Ni3Au2CuSn6 (P-31m)

The starting structure is that of NiAuSn2 (P-3m1), with 1/3 of the Au replaced by Cu in one ordered arrangement.

Structure relaxed by r2SCAN in our DFT code. Also run on that structure: the hybrid HSE06 (our DFT code). Relaxed separately: PBEsol (our DFT code) and the machine-learned potential SevenNet-l3i5.

Computing times, on virtual CPUs of a shared AMD EPYC server
Method | k-points | One run
r2SCAN (our DFT code) | 6×6×6 | 96 s on 1 CPU
r2SCAN (VASP) | 6×6×6 | not given
PBEsol (our DFT code) | 6×6×6 | 63 s on 1 CPU
r2SCAN+rVV10 (our DFT code) | 6×6×6 | 50 s on 1 CPU
HSE06 (our DFT code) | 6×6×6 | 72 s on 12 CPUs
SevenNet-l3i5 | n/a | under 1 s on 1 CPU
One run is the wall time to compute the 12-atom cell from scratch, at fixed geometry with those k-points, plus any analysis of its bands, orbitals and charges, which differs between methods.

The properties listed below are for a state with no moment on Ni. HSE06 tends to make a metal's bands too wide and its moments too large, so a GGA is often nearer to measurement. The density of states is a broadened average over interpolated bands, and can be 20% or more from the value at the Fermi level itself.

The crystal is trigonal, P-31m (No. 162), with a = 7.088 Å, c = 5.238 Å. Its sites are Ni 2c (1/3, 2/3, 0), 1a (0, 0, 0); Cu 1b (0, 0, 1/2); Sn 6k (0, 0.6736, 0.218); Au 2d (1/3, 2/3, 1/2).

At 0 K, PBEsol finds no imaginary vibration at the zone centre.

Property | Method and value
Formation energy (eV/atom) | r2SCAN gives −0.160, PBEsol gives −0.242, SevenNet-l3i5 gives −0.203
Volume per atom (Å³) | r2SCAN gives 18.99, PBEsol gives 18.68, SevenNet-l3i5 gives 19.70
Bulk modulus (GPa) | PBEsol gives 113, SevenNet-l3i5 gives 90
Density of states within 0.4 eV of E_F (states/eV per atom) | r2SCAN gives 0.41, HSE06 gives 0.34, PBEsol gives 0.43
Shear modulus (GPa) | PBEsol gives 43, SevenNet-l3i5 gives 23
Debye temperature from elasticity (K) | PBEsol gives 261, SevenNet-l3i5 gives 194
Highest phonon at Γ (cm⁻¹) | PBEsol gives 244, SevenNet-l3i5 gives 213

It has no band gap in r2SCAN, and the states at the Fermi level are mainly Sn p and Ni d. It has none in HSE06 either.